Mg2Sn2PAs3 (Cc)

Mg2Sn2PAs3 was modelled from Mg2Sn2PAs3 (C2) by rearranging the Mg and Sn atoms into a pattern of space group Cc.

How was it computed?
Structure relaxed by r2SCAN in the program VASP. Also run on that structure: the hybrid HSE06 (VASP). Relaxed separately: PBEsol (VASP) and the machine-learned potential MACE-MPA-0.

Computing times, on virtual CPUs of a shared Intel Xeon server
Method | k-points | One run
r2SCAN (VASP) | 4×4×3 | 5.9 min on 2 CPUs
PBEsol (VASP) | 4×4×3 | 4.7 min on 1 CPU
mBJ (VASP) | 4×4×3 | 5.4 min on 1 CPU
HSE06 (VASP) | 2×2×2 | 3.3 min on 8 CPUs
HSE12s (VASP) | 2×2×2 | 3.7 min on 8 CPUs
MACE-MPA-0 | n/a | under 1 s on 1 CPU
One run is the wall time to compute the 16-atom cell from scratch, at fixed geometry with those k-points, plus any analysis of its bands, orbitals and charges, which differs between methods.

The formation energy's elemental references include orthorhombic P.

Where are the atoms?
Monoclinic, Cc (No. 9), with a = 11.890 Å, b = 8.520 Å, c = 8.523 Å, β = 90.2°
Mg 4a (0.2542, 0.490, 0.131), 4a (0.0047, 0.233, 0.374)
Sn 4a (0.2423, 0.002, 0.130), 4a (0.4994, 0.272, 0.384)
P 4a (0.1254, 0.250, 0.126)
As 4a (0.1255, 0.742, 0.132), 4a (0.3679, 0.505, 0.381), 4a (0.3814, 0.000, 0.381)

Mg has 3 As at 2.52 to 2.71 and 1 P at 2.55 to 2.56 Å; Sn has 3 As at 2.53 to 2.71 and 1 P at 2.53 to 2.55 Å.

What does the calculation predict?
Property | r2SCAN | HSE06 | PBEsol | MACE-MPA-0
Band gap (eV) | 0.00 | 0.25 | 0.00 | n/a
Formation energy (eV/atom) | −0.380 | n/a | −0.241 | −0.284
Volume per atom (Å³) | 26.98 | n/a | 26.87 | 27.61
Bulk modulus (GPa) | n/a | n/a | n/a | 49

It has no band gap in r2SCAN.

What is known of its stability?
At 0 K, MACE-MPA-0 finds no imaginary vibration at the zone centre. In r2SCAN another ordering, of space group P1, lies 37 meV/atom lower.